Computed properties of CdSiAsN (I212121)

This crystal was modelled from CdSiP2 (I-42d) by making a 1 + 1 superlattice of P and As (001) planes, then replacing P by N.

The geometry is from r2SCAN (VASP, 520 eV cutoff) under symmetry constraints. Values from PBEsol (VASP) and BEEF-vdW (VASP) follow a separate relaxation.

Computing times, on virtual CPUs of a shared AMD EPYC server
Method | k-points | One run
r2SCAN (VASP) | 7×7×7 | not given
r2SCAN (GPAW) | 7×7×7 | 12 min on 8 CPUs
PBEsol (VASP) | 7×7×7 | not given
BEEF-vdW (VASP) | 7×7×7 | not given
HSE06 (VASP) | 6×6×6 | not given
One run is the wall time to compute the 8-atom cell from scratch, at fixed geometry with those k-points, plus any analysis of its bands, orbitals and charges, which differs between methods. HSE06 (VASP) takes its exact exchange from every second k-point along each axis.

A machine-learned potential finds that this structure, once disturbed, distorts and gains at least 20 meV per atom. BEEF-vdW is a GGA with nonlocal correlation for dispersion forces, fitted with surface chemistry in mind. The density of states is a broadened average over interpolated bands, and can be 20% or more from the value at the Fermi level itself.

The crystal is orthorhombic (I212121). Its primitive cell in POSCAR format:
CdSiAsN
1.0
5.8261 0 0
0 5.1986 0
-2.913 2.5993 4.6458
Si As N Cd
2 2 2 2
Direct
0.7132 0.7868 0.4265
0.5368 0.4632 0.0735
0.625 0.8208 0.75
0.125 0.4292 0.75
0.7599 0.125 0.25
0.4901 0.625 0.25
0.2225 0.2775 0.445
0.0275 0.9725 0.055

Method | Formation energy (eV/atom) | Volume per atom (Å³) | Density of states at E_F (states/eV per atom)
r2SCAN | −0.292 | 17.59 | 0.02
PBEsol | −0.213 | 17.33 | 0.05
BEEF-vdW | −0.147 | 18.56 | 0.04

It has no band gap in r2SCAN. It has none in HSE06 either. The machine-learned potential MACE-MPA-0 has no result, as it relaxes the crystal to another structure.

At 0 K, local-orbital PBEsol in the program SIESTA finds it unstable, with imaginary vibration at the zone centre (down to 45i cm⁻¹).